Relaxed structures: NbFeRh6

One point defect at a time was put into NbFeRh6: Fe-on-Nb antisite; Rh vacancy (site 2 of 2). The perfect cell has 32 atoms. Its lattice was held, and the atoms relaxed.

NbFeRh6 (P4/mmm), spin-polarized, relaxed in r2SCAN:
{"group": "P4/mmm", "cell": {"a": 5.415, "c": 3.818}, "sites": [["Fe", "1c", 0.5, 0.5, 0], ["Nb", "1a", 0, 0, 0], ["Rh", "2f", 0, 0.5, 0], ["Rh", "4k", 0.2533, 0.2533, 0.5]]}

NbFeRh6 (P4/mmm), spin-polarized, relaxed in PBEsol:
{"group": "P4/mmm", "cell": {"a": 5.376, "c": 3.795}, "sites": [["Fe", "1c", 0.5, 0.5, 0], ["Nb", "1a", 0, 0, 0], ["Rh", "2f", 0, 0.5, 0], ["Rh", "4k", 0.2539, 0.2539, 0.5]]}

A neutral Fe-on-Nb antisite in NbFeRh6 (P4/mmm), 32-atom cell, spin-polarized, relaxed in r2SCAN:
{"group": "I4/mmm", "cell": {"a": 7.658, "c": 15.274}, "sites": [["Fe", "2a", 0, 0, 0], ["Fe", "4c", 0, 0.5, 0], ["Fe", "4d", 0, 0.5, 0.25], ["Nb", "2b", 0, 0, 0.5], ["Nb", "4e", 0, 0, 0.2507], ["Rh", "8f", 0.25, 0.25, 0.25], ["Rh", "8h", 0.2479, 0.2479, 0], ["Rh", "16n", 0, 0.2513, 0.1242], ["Rh", "16n", 0, 0.2532, 0.3751]]}

A neutral Fe-on-Nb antisite in NbFeRh6 (P4/mmm), 32-atom cell, spin-polarized, relaxed in PBEsol:
{"group": "I4/mmm", "cell": {"a": 7.603, "c": 15.18}, "sites": [["Fe", "2a", 0, 0, 0], ["Fe", "4c", 0, 0.5, 0], ["Fe", "4d", 0, 0.5, 0.25], ["Nb", "2b", 0, 0, 0.5], ["Nb", "4e", 0, 0, 0.2509], ["Rh", "8f", 0.25, 0.25, 0.25], ["Rh", "8h", 0.2475, 0.2475, 0], ["Rh", "16n", 0, 0.2512, 0.1238], ["Rh", "16n", 0, 0.2543, 0.3751]]}

A neutral Rh vacancy (site 2 of 2) in NbFeRh6 (P4/mmm), 32-atom cell, spin-polarized, relaxed in r2SCAN:
{"group": "Imm2", "cell": {"a": 7.658, "b": 15.274, "c": 7.658}, "sites": [["Fe", "4d", 0, 0.1225, 0.4956], ["Fe", "4d", 0, 0.3744, 0.4985], ["Nb", "4d", 0, 0.1235, 0.0032], ["Nb", "4d", 0, 0.3744, 0.0022], ["Rh", "2a", 0, 0, 0.7461], ["Rh", "2b", 0, 0.5, 0.2518], ["Rh", "2b", 0, 0.5, 0.7465], ["Rh", "4c", 0.2468, 0, 0.4983], ["Rh", "4c", 0.2469, 0.5, 0.5023], ["Rh", "4d", 0, 0.2486, 0.2527], ["Rh", "4d", 0, 0.2502, 0.7493], ["Rh", "8e", 0.246, 0.2494, 0.5003], ["Rh", "8e", 0.2484, 0.1234, 0.2488], ["Rh", "8e", 0.2491, 0.1258, 0.7502]]}

A neutral Rh vacancy (site 2 of 2) in NbFeRh6 (P4/mmm), 32-atom cell, spin-polarized, relaxed in PBEsol:
{"group": "Imm2", "cell": {"a": 7.603, "b": 15.18, "c": 7.603}, "sites": [["Fe", "4d", 0, 0.1229, 0.4954], ["Fe", "4d", 0, 0.3743, 0.499], ["Nb", "4d", 0, 0.1227, 0.0045], ["Nb", "4d", 0, 0.3746, 0.002], ["Rh", "2a", 0, 0, 0.7457], ["Rh", "2b", 0, 0.5, 0.2514], ["Rh", "2b", 0, 0.5, 0.7461], ["Rh", "4c", 0.2444, 0, 0.4976], ["Rh", "4c", 0.2449, 0.5, 0.5018], ["Rh", "4d", 0, 0.2487, 0.2534], ["Rh", "4d", 0, 0.2496, 0.7485], ["Rh", "8e", 0.2457, 0.2495, 0.5003], ["Rh", "8e", 0.249, 0.1237, 0.249], ["Rh", "8e", 0.2492, 0.1257, 0.7503]]}
